Relaxed structures: ZrRuP

The amount of As in ZrRuP was varied, by putting it in place of one P atom (next to 3 Ru and 6 Zr) in cells of 27 and 18 atoms. In each cell the atoms and the lattice relaxed.

As substituting for P (next to 3 Ru and 6 Zr) in ZrRuP (P-62m), 11.1% As, relaxed in r2SCAN (VASP):
{"group": "R3", "cell": {"a": 11.21, "c": 11.434}, "sites": [["As", "3a", 0, 0, 0.5003], ["P", "3a", 0, 0, 0.166], ["P", "3a", 0, 0, 0.8332], ["P", "9b", 0.0014, 0.3341, 0.0002], ["P", "9b", 0.0025, 0.6681, 0.1665], ["Ru", "9b", 0.0753, 0.4927, 0.1689], ["Ru", "9b", 0.0801, 0.2513, 0.1653], ["Ru", "9b", 0.0815, 0.4994, 0.4997], ["Zr", "9b", 0.1926, 0.7242, 0.3363], ["Zr", "9b", 0.193, 0.7235, 0.9972], ["Zr", "9b", 0.1941, 0.7224, 0.6662]]}

As substituting for P (next to 3 Ru and 6 Zr) in ZrRuP (P-62m), 11.1% As, relaxed in PBE (VASP):
{"group": "R3", "cell": {"a": 11.26, "c": 11.436}, "sites": [["As", "3a", 0, 0, 0.1668], ["P", "3a", 0, 0, 0.4999], ["P", "3a", 0, 0, 0.8329], ["P", "9b", 0.0016, 0.3344, 0.6668], ["P", "9b", 0.0024, 0.6679, 0.8332], ["Ru", "9b", 0.0751, 0.4923, 0.8357], ["Ru", "9b", 0.08, 0.2514, 0.8319], ["Ru", "9b", 0.0815, 0.499, 0.1662], ["Zr", "9b", 0.1928, 0.7246, 0.0027], ["Zr", "9b", 0.1932, 0.724, 0.6638], ["Zr", "9b", 0.1946, 0.723, 0.3332]]}

As substituting for P (next to 3 Ru and 6 Zr) in ZrRuP (P-62m), 16.7% As, relaxed in r2SCAN (VASP):
{"group": "P-6", "cell": {"a": 6.489, "c": 7.612}, "sites": [["As", "1e", "2/3", "1/3", 0], ["P", "1c", "1/3", "2/3", 0], ["P", "1d", "1/3", "2/3", 0.5], ["P", "1f", "2/3", "1/3", 0.5], ["P", "2g", 0, 0, 0.2492], ["Ru", "3j", 0.0093, 0.2469, 0], ["Ru", "3k", 0.0003, 0.244, 0.5], ["Zr", "6l", 0.0052, 0.5885, 0.2533]]}

As substituting for P (next to 3 Ru and 6 Zr) in ZrRuP (P-62m), 16.7% As, relaxed in PBE (VASP):
{"group": "P-6", "cell": {"a": 6.516, "c": 7.619}, "sites": [["As", "1e", "2/3", "1/3", 0], ["P", "1c", "1/3", "2/3", 0], ["P", "1d", "1/3", "2/3", 0.5], ["P", "1f", "2/3", "1/3", 0.5], ["P", "2g", 0, 0, 0.2493], ["Ru", "3j", 0.0093, 0.2464, 0], ["Ru", "3k", 0.2434, 0, 0.5], ["Zr", "6l", 0.0051, 0.5888, 0.2535]]}
